Relaxed structures: Cs2O

The crystal structure of Cs2O was changed from R-3m to Pnnm or Pnma. The composition was held, and the atoms and the lattice relaxed within each structure's symmetry.

Cs2O (R-3m), relaxed in SCAN (VASP):
{"group": "R-3m", "cell": {"a": 4.188, "c": 20.097}, "sites": [["Cs", "6c", 0, 0, 0.2581], ["O", "3a", 0, 0, 0]]}

Cs2O (Pnnm), relaxed in r2SCAN (VASP):
{"group": "Pnnm", "cell": {"a": 6.354, "b": 7.202, "c": 4.324}, "sites": [["Cs", "4g", 0.0874, 0.7554, 0.5], ["O", "2a", 0, 0, 0]]}

Cs2O (Pnnm), relaxed in SCAN (VASP):
{"group": "Pnnm", "cell": {"a": 6.314, "b": 7.187, "c": 4.311}, "sites": [["Cs", "4g", 0.084, 0.755, 0.5], ["O", "2a", 0, 0, 0]]}

Cs2O (Pnma), relaxed in r2SCAN (VASP):
{"group": "Pnma", "cell": {"a": 7.035, "b": 5.382, "c": 9.823}, "sites": [["Cs", "4c", 0.0056, 0.25, 0.1353], ["Cs", "4c", 0.1008, 0.25, 0.6151], ["O", "4c", 0.2059, 0.25, 0.8979]]}

Cs2O (Pnma), relaxed in PBEsol (GPAW):
{"group": "Pnma", "cell": {"a": 6.876, "b": 5.322, "c": 9.785}, "sites": [["Cs", "4c", 0.0059, 0.25, 0.1332], ["Cs", "4c", 0.0957, 0.25, 0.6176], ["O", "4c", 0.1985, 0.25, 0.8948]]}

Cs2O (Pnma), relaxed in SCAN (VASP):
{"group": "Pnma", "cell": {"a": 7.043, "b": 5.349, "c": 9.684}, "sites": [["Cs", "4c", 0.0076, 0.25, 0.1376], ["Cs", "4c", 0.1043, 0.25, 0.6124], ["O", "4c", 0.2092, 0.25, 0.8992]]}
